Tetragonal Sc5Bi4Se from first principles

The starting structure is a calculated one from the Alexandria database (agm006092512).

Method
VASP relaxed the cell in r2SCAN, with PBE PAW potentials (Sc_sv, Se, Bi_d), a 450 eV cutoff, Gaussian smearing of 0.1 eV. A copy was also relaxed with PBEsol (VASP), the machine-learned potential SevenNet-0 and BEEF-vdW (VASP).

Computing times, on virtual CPUs of a shared Intel Xeon server
Method | k-points | One run
r2SCAN (VASP) | 7×7×7 | 3.2 min on 6 CPUs
PBEsol (VASP) | 7×7×7 | 4.1 min on 2 CPUs
BEEF-vdW (VASP) | 7×7×7 | 3.1 min on 8 CPUs
SevenNet-0 | n/a | under 1 s on 1 CPU
One run is the wall time to compute the 10-atom cell from scratch, at fixed geometry with those k-points, plus any analysis of its bands, orbitals and charges, which differs between methods.

BEEF-vdW is a GGA with nonlocal correlation for dispersion forces, fitted with surface chemistry in mind. The density of states is a broadened average over interpolated bands, and can be 20% or more from the value at the Fermi level itself.

Structure
{"space_group": "I4/mmm (No. 139)", "abc_angstrom": [4.19, 4.19, 29.511], "angles": [90, 90, 90], "sites": [["Sc", "2a", 0, 0, 0], ["Sc", "4e", 0, 0, 0.2013], ["Sc", "4e", 0, 0, 0.4073], ["Se", "2b", 0, 0, 0.5], ["Bi", "4e", 0, 0, 0.0991], ["Bi", "4e", 0, 0, 0.3031]]}

Properties
Method | Formation energy (eV/atom) | Volume per atom (Å³) | Bulk modulus (GPa) | Density of states at E_F (states/eV per atom)
r2SCAN | −1.023 | 25.90 | n/a | 0.28
PBEsol | −0.895 | 24.95 | n/a | 0.30
SevenNet-0 | −0.889 | 26.33 | 61 | n/a
BEEF-vdW | n/a | 26.58 | n/a | 0.33

It has no band gap in r2SCAN, and the states at the Fermi level are mainly Sc d.

Stability
At 0 K, SevenNet-0 finds it unstable, with imaginary vibration in a supercell of 40 atoms (down to 48i cm⁻¹).